Relaxed structures: TaAsO5

One point defect at a time was put into TaAsO5: O vacancy (next to 2 Ta); Ta vacancy; Ta interstitial. The perfect cell has 28 atoms. Its lattice was held, and the atoms relaxed.

A neutral O vacancy (next to 2 Ta) in TaAsO5 (P4/nmm), 28-atom cell, spin-polarized, relaxed in PBE (VASP):
{"group": "I4mm", "cell": {"a": 9.641, "c": 7.981}, "sites": [["As", "8c", 0.2467, 0.2467, 0.0023], ["O", "2a", 0, 0, 0.8675], ["O", "4b", 0, 0.5, 0.1349], ["O", "8c", 0.1427, 0.1427, 0.6069], ["O", "8c", 0.1457, 0.1457, 0.1359], ["O", "16e", 0.144, 0.3505, 0.8795], ["Ta", "2a", 0, 0, 0.1061], ["Ta", "2a", 0, 0, 0.633], ["Ta", "4b", 0, 0.5, 0.3711]]}

A neutral Ta vacancy in TaAsO5 (P4/nmm), 28-atom cell, spin-polarized, relaxed in PBE (VASP):
{"group": "I4mm", "cell": {"a": 9.641, "c": 7.981}, "sites": [["As", "8c", 0.2464, 0.2464, 0.5026], ["O", "2a", 0, 0, 0.3685], ["O", "2a", 0, 0, 0.8748], ["O", "4b", 0, 0.5, 0.1328], ["O", "8c", 0.144, 0.144, 0.6255], ["O", "8c", 0.1444, 0.1444, 0.1104], ["O", "16e", 0.1458, 0.3522, 0.3787], ["Ta", "2a", 0, 0, 0.143], ["Ta", "4b", 0, 0.5, 0.3674]]}

A neutral Ta interstitial in TaAsO5 (P4/nmm), 28-atom cell, relaxed in PBE (VASP):
29
Lattice="4.8205 3.9903 4.8205 4.8205 3.9903 -4.8205 -4.8205 3.9903 4.8205" pbc="T T T"
Ta 2.642 3.077 -2.41
O 5.713 5.034 -1.127
O 3.561 7.106 -0.934
As 5.006 6.378 -0.277
As 0.186 2.387 0.277
O 3.859 5.369 0.912
O 1.202 3.782 1.009
O 0.892 1.044 1.127
O 5.783 6.667 1.282
O 3.523 3.476 2.41
Ta 2.115 4.627 2.41
Ta 5.059 4.934 2.41
O 1.949 6.663 2.41
Ta 2.297 8.522 2.41
O 7.115 8.963 2.41
O 5.783 6.667 3.539
O 3.595 9.029 3.738
O 1.202 3.782 3.812
O 3.859 5.369 3.909
O -1.077 6.95 3.933
As 4.843 9.931 4.695
As 0.022 5.94 4.945
O 3.743 10.941 5.708
O 3.561 7.106 5.754
O -1.225 5.039 5.903
O 0.819 7.275 5.955
Ta 2.392 6.909 7.231
O 2.317 8.937 7.231
O 0.819 7.275 8.506
